Relaxed structures: BaLa2HfO6

Films of BaLa2HfO6 with (001) faces were cut to different thicknesses. Each has the bulk's composition, and bare surfaces. Indices refer to the conventional cell of the ordered crystal (P21/c). The in-plane lattice was held at the bulk's, and all atoms relaxed.

The (001) surface of BaLa2HfO6 (P21/c), 4.4 Å film, relaxed in PBEsol (Quantum ESPRESSO):
10
Lattice="5.8517 0 0 0 6.3434 0 0 0 16.8857" pbc="T T F"
La 5.796 6.34 6.614
O 1.787 1.117 7.004
O 3.978 5.188 7.041
Hf 2.873 0 8.443
O 4.715 1.022 8.437
Ba 5.798 3.172 8.443
O 1.031 5.321 8.449
O 1.767 1.155 9.845
O 3.958 5.227 9.881
La 5.801 0.004 10.272

The (001) surface of BaLa2HfO6 (P21/c), 8.7 Å film, relaxed in PBEsol (Quantum ESPRESSO):
20
Lattice="5.8517 0 0 0 6.3434 0 0 0 21.2441" pbc="T T F"
La 0.165 6.281 6.615
O 2.145 0.84 6.75
O 4.206 4.997 7.2
O 4.919 0.997 8.278
Hf 3.063 6.306 8.306
O 1.227 5.267 8.455
Ba 5.347 3.404 8.798
O 2.129 1.343 9.757
O 3.816 5.262 10.041
La 0.171 0.193 10.326
La 2.595 3.365 10.918
O 4.801 2.09 11.203
O 0.637 4.514 11.487
Ba 3.27 0.233 12.446
O 1.539 2.095 12.789
Hf 5.555 3.134 12.938
O 3.699 4.169 12.966
O 4.412 1.825 14.044
O 0.621 4.012 14.494
La 2.601 3.109 14.629

The (001) surface of BaLa2HfO6 (P21/c), 13.1 Å film, relaxed in PBEsol (Quantum ESPRESSO):
30
Lattice="5.8517 0 0 0 6.3434 0 0 0 25.6026" pbc="T T F"
La 0.136 6.323 6.55
O 2.109 0.894 6.731
O 4.182 5.025 7.105
O 4.883 1.01 8.22
Hf 3.028 6.309 8.265
O 1.2 5.286 8.38
Ba 5.39 3.407 8.62
O 2.132 1.294 9.736
O 3.877 5.234 9.96
La 0.089 0.192 10.28
La 2.765 3.286 10.867
O 4.969 2.224 11.094
O 0.867 4.671 11.6
O 1.708 2.219 12.691
Ba 2.819 0 12.801
Hf 5.745 3.172 12.801
O 3.931 4.125 12.911
O 4.771 1.672 14.003
O 0.67 4.12 14.509
La 2.874 3.057 14.735
La 5.55 6.151 15.322
O 1.762 1.109 15.643
O 3.507 5.049 15.867
Ba 0.249 2.936 16.983
O 4.439 1.057 17.222
Hf 2.611 0.035 17.337
O 0.755 5.333 17.382
O 1.457 1.318 18.498
O 3.53 5.449 18.871
La 5.503 0.021 19.052

The (001) surface of BaLa2HfO6 (P21/c), 17.4 Å film, relaxed in PBEsol (Quantum ESPRESSO):
40
Lattice="5.8517 0 0 0 6.3434 0 0 0 29.961" pbc="T T F"
La 0.198 6.306 6.517
O 2.184 0.851 6.648
O 4.246 5.014 7.109
O 4.951 1.023 8.176
Hf 3.094 6.326 8.215
O 1.259 5.29 8.359
Ba 5.392 3.428 8.682
O 2.163 1.355 9.645
O 3.869 5.296 9.962
La 0.196 0.22 10.23
La 2.672 3.353 10.838
O 4.832 2.117 11.094
O 0.721 4.579 11.451
Ba 3.212 0.178 12.407
O 1.586 2.113 12.601
Hf 5.645 3.122 12.776
O 3.803 4.089 12.871
O 4.739 1.631 13.939
O 0.622 4.087 14.424
La 2.715 3.055 14.702
La 5.797 6.227 15.259
O 2.038 0.916 15.537
O 3.772 4.803 16.022
O 4.708 0.918 17.09
Hf 2.866 6.294 17.185
O 1.073 5.284 17.36
Ba 5.3 3.35 17.554
O 1.939 1.408 18.51
O 3.68 5.288 18.867
La 5.84 0.182 19.123
La 2.464 3.391 19.731
O 4.643 2.124 19.999
O 0.497 4.527 20.316
Ba 3.119 0.256 21.279
O 1.4 2.118 21.602
Hf 5.418 3.155 21.746
O 3.561 4.195 21.785
O 4.265 1.842 22.852
O 0.476 4.023 23.313
La 2.462 3.134 23.444
